Tetragonal SmAu2Ge2 from first principles

SmAu2Ge2 was built from SmAg2Ge2 (I4/mmm) by replacing Ag by Au.

How was it computed?
Structure relaxed by PBEsol in the program VASP. Also run on that structure: TM (VASP). Relaxed separately: the machine-learned potential PET-OMat-S.

Computing times, on virtual CPUs of a shared AMD EPYC server
Method | k-points | One run
PBEsol (VASP) | 9×9×9 | 2.2 min on 6 CPUs
TM (VASP) | 9×9×9 | 27 min on 4 CPUs
r2SCAN (VASP) | 9×9×9 | 9.4 min on 16 CPUs
PET-OMat-S | n/a | under 1 s on 1 CPU
One run is the wall time to compute the 5-atom cell from scratch, at fixed geometry with those k-points, plus any analysis of its bands, orbitals and charges, which differs between methods.

PBEsol: Without U the 4f levels lie too near the Fermi level. TM: Without U the 4f levels lie too near the Fermi level. TM is Tao and Mo's meta-GGA, which comes from an expansion of the density matrix. The density of states is a broadened average over interpolated bands, and can be 20% or more from the value at the Fermi level itself. The spins were started parallel, and another order may lie lower.

Where are the atoms?
data_SmAu2Ge2
_symmetry_space_group_name_H-M 'I4/mmm'
_symmetry_Int_Tables_number 139
_cell_length_a 4.401
_cell_length_b 4.401
_cell_length_c 10.356
_cell_angle_alpha 90
_cell_angle_beta 90
_cell_angle_gamma 90
loop_
_atom_site_label
_atom_site_fract_x
_atom_site_fract_y
_atom_site_fract_z
Ge1 0 0 0.3826
Au1 0 0.5 0.25
Sm1 0 0 0

What does the calculation predict?
Property | Method and value
Formation energy (eV/atom) | PBEsol gives −0.567, PET-OMat-S gives −0.540
Spin moment per atom (μB) | PBEsol gives 1.15, TM gives 1.14
Volume per atom (Å³) | PBEsol gives 20.06, PET-OMat-S gives 20.63
Bulk modulus (GPa) | PET-OMat-S gives 90
Density of states at E_F (states/eV per atom) | PBEsol gives 2.17, TM gives 1.35

It has no band gap in PBEsol, and the states at the Fermi level are mainly Sm f.

What is known of its stability?
At 0 K, PET-OMat-S finds it unstable, with imaginary vibration in a supercell of 40 atoms (down to 30i cm⁻¹).